Relaxed structures: GaSe

In a sheet of GaSe, one Se atom in 18 was replaced by As, Te or I. All runs used one cell of 36 atoms, in which the atoms and the in-plane lattice relaxed.

As substituting for Se in a sheet of GaSe, 1 in 18, spin-polarized, relaxed in r2SCAN (VASP):
36
Lattice="11.3566 0 0 -5.6783 9.8351 0 0 0 17.8096" pbc="T T F"
Se 5.705 1.091 6.537
Se 9.437 1.091 6.537
Se -0.012 4.395 6.537
Se 3.797 4.395 6.537
Se 7.571 4.371 6.537
Se -1.878 7.627 6.537
Se 1.893 7.65 6.543
Se 5.663 7.627 6.537
As 1.893 1.093 6.69
Ga 1.893 3.3 7.644
Ga -1.874 9.824 7.644
Ga 5.659 9.824 7.644
Ga -1.891 3.278 7.679
Ga 5.677 3.278 7.679
Ga -3.786 6.558 7.679
Ga 0.004 6.559 7.696
Ga 3.782 6.559 7.696
Ga 1.893 9.831 7.696
Ga 1.893 3.303 10.11
Ga 5.681 3.28 10.12
Ga 9.461 3.28 10.12
Ga 0.006 6.56 10.132
Ga 3.78 6.56 10.132
Ga 7.571 6.554 10.12
Ga -1.872 9.823 10.11
Ga 1.893 9.828 10.132
Ga 5.657 9.823 10.11
Se 1.893 1.093 11.21
Se 5.68 1.096 11.273
Se 9.462 1.096 11.273
Se -0.004 4.371 11.273
Se 3.789 4.371 11.273
Se 7.571 4.371 11.274
Se -1.895 7.646 11.273
Se 1.893 7.65 11.295
Se 5.68 7.646 11.273

As substituting for Se in a sheet of GaSe, 1 in 18, spin-polarized, relaxed in PBEsol (GPAW):
36
Lattice="11.3256 0 0 -5.6628 9.8082 0 0 0 17.8096" pbc="T T F"
Se 5.693 1.089 6.516
Se 9.407 1.089 6.516
Se -0.015 4.386 6.516
Se 3.79 4.386 6.516
Se 7.55 4.359 6.512
Se -1.872 7.603 6.516
Se 1.888 7.629 6.518
Se 5.647 7.603 6.516
As 1.888 1.09 6.63
Ga 1.888 3.283 7.635
Ga -1.876 9.801 7.635
Ga 5.651 9.801 7.635
Ga -1.887 3.269 7.68
Ga 5.663 3.269 7.68
Ga -3.775 6.539 7.68
Ga 0.006 6.542 7.7
Ga 3.769 6.542 7.7
Ga 1.888 9.801 7.7
Ga 1.888 3.3 10.107
Ga 5.668 3.272 10.122
Ga 9.433 3.272 10.122
Ga 0.009 6.544 10.137
Ga 3.766 6.544 10.137
Ga 7.55 6.533 10.122
Ga -1.861 9.793 10.107
Ga 1.888 9.798 10.137
Ga 5.636 9.793 10.107
Se 1.888 1.09 11.218
Se 5.665 1.094 11.3
Se 9.435 1.094 11.3
Se -0.005 4.359 11.3
Se 3.78 4.359 11.3
Se 7.55 4.359 11.306
Se -1.89 7.624 11.3
Se 1.888 7.629 11.33
Se 5.665 7.624 11.3

Te substituting for Se in a sheet of GaSe, 1 in 18, relaxed in r2SCAN (VASP):
36
Lattice="11.3595 0 0 -5.6797 9.8376 0 0 0 17.8096" pbc="T T F"
Te 1.893 1.093 6.29
Se 5.712 1.092 6.542
Se 9.434 1.092 6.542
Se -0.015 4.401 6.542
Se 3.802 4.401 6.542
Se 7.573 4.372 6.548
Se -1.876 7.624 6.542
Se 5.663 7.624 6.542
Se 1.893 7.651 6.559
Ga -1.892 3.279 7.693
Ga 1.893 3.336 7.673
Ga 5.679 3.279 7.693
Ga -3.786 6.559 7.693
Ga 0.001 6.559 7.71
Ga 3.785 6.559 7.71
Ga -1.844 9.809 7.673
Ga 1.893 9.836 7.71
Ga 5.631 9.809 7.673
Ga -1.891 3.278 10.133
Ga 1.893 3.292 10.113
Ga 5.678 3.278 10.133
Ga -3.786 6.561 10.133
Ga 0.002 6.56 10.145
Ga 3.784 6.56 10.145
Ga -1.882 9.831 10.113
Ga 1.893 9.835 10.145
Ga 5.668 9.831 10.113
Se 1.893 1.093 11.237
Se 5.675 1.093 11.283
Se 9.471 1.093 11.283
Se 0.002 4.368 11.283
Se 3.784 4.368 11.283
Se 7.573 4.372 11.277
Se -1.896 7.655 11.283
Se 1.893 7.651 11.299
Se 5.682 7.655 11.283

Te substituting for Se in a sheet of GaSe, 1 in 18, relaxed in PBEsol (GPAW):
36
Lattice="11.3169 0 0 -5.6585 9.8007 0 0 0 17.8096" pbc="T T F"
Te 1.886 1.089 6.283
Se 5.689 1.089 6.512
Se 9.4 1.089 6.512
Se -0.015 4.383 6.512
Se 3.788 4.383 6.512
Se 7.545 4.356 6.521
Se -1.871 7.596 6.512
Se 1.886 7.623 6.529
Se 5.643 7.596 6.512
Ga -1.884 3.266 7.691
Ga 1.886 3.324 7.673
Ga 5.657 3.266 7.691
Ga -3.772 6.536 7.691
Ga 0.002 6.535 7.707
Ga 3.771 6.535 7.707
Ga -1.837 9.772 7.673
Ga 1.886 9.799 7.707
Ga 5.609 9.772 7.673
Ga -1.884 3.266 10.133
Ga 1.886 3.28 10.115
Ga 5.656 3.266 10.133
Ga -3.772 6.537 10.133
Ga 0.002 6.535 10.147
Ga 3.77 6.535 10.147
Ga -1.875 9.794 10.115
Ga 1.886 9.798 10.147
Ga 5.647 9.794 10.115
Se 1.886 1.089 11.265
Se 5.654 1.09 11.31
Se 9.436 1.09 11.31
Se 0.002 4.351 11.31
Se 3.77 4.351 11.31
Se 7.545 4.356 11.303
Se -1.889 7.627 11.31
Se 1.886 7.623 11.326
Se 5.661 7.627 11.31

I substituting for Se in a sheet of GaSe, 1 in 18, relaxed in r2SCAN (VASP):
36
Lattice="11.4456 0 0 -5.7228 9.9122 0 0 0 17.8096" pbc="T T F"
I 1.908 1.101 6.345
Se 5.76 1.108 6.519
Se 9.501 1.108 6.519
Se -0.024 4.434 6.519
Se 3.839 4.434 6.519
Se 7.63 4.405 6.535
Se -1.895 7.674 6.519
Se 1.908 7.709 6.54
Se 5.71 7.674 6.519
Ga 5.732 3.309 7.679
Ga 9.529 3.309 7.679
Ga 1.908 3.543 7.727
Ga 0.009 6.613 7.687
Ga 3.807 6.613 7.687
Ga 7.63 6.598 7.679
Ga -1.7 9.793 7.727
Ga 5.516 9.793 7.727
Ga 1.908 9.902 7.687
Ga -1.909 3.305 10.128
Ga 5.724 3.305 10.128
Ga -3.815 6.607 10.128
Ga 0.002 6.609 10.137
Ga 3.813 6.609 10.137
Ga 1.908 9.91 10.137
Ga 1.908 3.33 10.173
Ga -1.885 9.899 10.173
Ga 5.7 9.899 10.173
Se 1.908 1.101 11.226
Se 5.734 1.109 11.279
Se 9.527 1.109 11.279
Se -0.012 4.411 11.279
Se 3.828 4.411 11.279
Se 7.63 4.405 11.258
Se -1.909 7.696 11.279
Se 1.908 7.709 11.272
Se 5.724 7.696 11.279

I substituting for Se in a sheet of GaSe, 1 in 18, relaxed in PBEsol (GPAW):
36
Lattice="11.4004 0 0 -5.7002 9.873 0 0 0 17.8096" pbc="T T F"
I 1.9 1.097 6.367
Se 5.737 1.107 6.486
Se 9.464 1.107 6.486
Se -0.027 4.415 6.486
Se 3.827 4.415 6.486
Se 7.6 4.388 6.506
Se -1.89 7.643 6.486
Se 5.69 7.643 6.486
Se 1.9 7.679 6.51
Ga 5.708 3.296 7.677
Ga 9.492 3.296 7.677
Ga 1.9 3.537 7.729
Ga 0.007 6.586 7.681
Ga 3.793 6.586 7.681
Ga 7.6 6.573 7.677
Ga -1.687 9.75 7.729
Ga 5.487 9.75 7.729
Ga 1.9 9.865 7.681
Ga -1.901 3.292 10.128
Ga 5.702 3.292 10.128
Ga -3.8 6.58 10.128
Ga 0.001 6.583 10.136
Ga 3.799 6.583 10.136
Ga 1.9 9.872 10.136
Ga 1.9 3.323 10.178
Ga -1.873 9.857 10.178
Ga 5.673 9.857 10.178
Se 1.9 1.097 11.25
Se 5.715 1.107 11.307
Se 9.485 1.107 11.307
Se -0.016 4.396 11.307
Se 3.817 4.396 11.307
Se 7.6 4.388 11.283
Se -1.902 7.661 11.307
Se 1.9 7.679 11.295
Se 5.702 7.661 11.307
